Crystal record: Rb2K2ZnP2 (R3m)

Rb2K2ZnP2 was modelled from K4ZnP2 (R-3m) by replacing 50% of the K by Rb in an ordered pattern.

VASP relaxed the cell in PBEsol, with PBE PAW potentials (P, K_sv, Zn, Rb_sv), a 450 eV cutoff, Gaussian smearing of 0.02 eV. That geometry also served for the hybrid B3LYP (Quantum ESPRESSO). A copy was also relaxed with the machine-learned potential PET-MAD-S 1.6.

Computing times, on virtual CPUs of a shared Intel Xeon server
Method | k-points | One run
PBEsol (VASP) | 6×6×6 | not given
B3LYP (Quantum ESPRESSO) | 3×3×3 | 13 min on 16 CPUs
PET-MAD-S 1.6 | n/a | under 1 s on 1 CPU
One run is the wall time to compute the 7-atom cell from scratch, at fixed geometry with those k-points, plus any analysis of its bands, orbitals and charges, which differs between methods.

The formation energy's elemental references include orthorhombic P.

The crystal is trigonal (R3m). Its primitive cell in extended XYZ format, in Å:
7
Lattice="2.8528 4.9413 0 -2.8528 4.9413 0 0 -3.2942 8.7623" pbc="T T T"
P 0 0 2.226
P 0 6.588 6.589
Rb 0 0 5.495
Rb 0 3.294 1.258
K 0 6.588 3.287
K 0 3.294 7.408
Zn 0 0 0.024

Band gap (eV): PBEsol gives 0.87, B3LYP gives 1.99
Formation energy (eV/atom): PBEsol gives −0.360, PET-MAD-S 1.6 gives −0.517
Volume per atom (Å³): PBEsol gives 35.29, PET-MAD-S 1.6 gives 36.18
Bulk modulus (GPa): PBEsol gives 17, PET-MAD-S 1.6 gives 18
Harmonic-mean electron mass (m_e): PBEsol gives 0.267
Harmonic-mean hole mass (m_e): PBEsol gives 2.13
Shear modulus (GPa): PBEsol gives 8, PET-MAD-S 1.6 gives 8
Debye temperature from elasticity (K): PBEsol gives 180, PET-MAD-S 1.6 gives 182

In PBEsol the gap is indirect; the valence edge is mainly P p.

At 0 K, PBEsol finds no imaginary vibration at the zone centre. Its PBEsol energy of mixing from K4ZnP2 and Rb4ZnP2 in the R-3m structure is +5 meV/atom.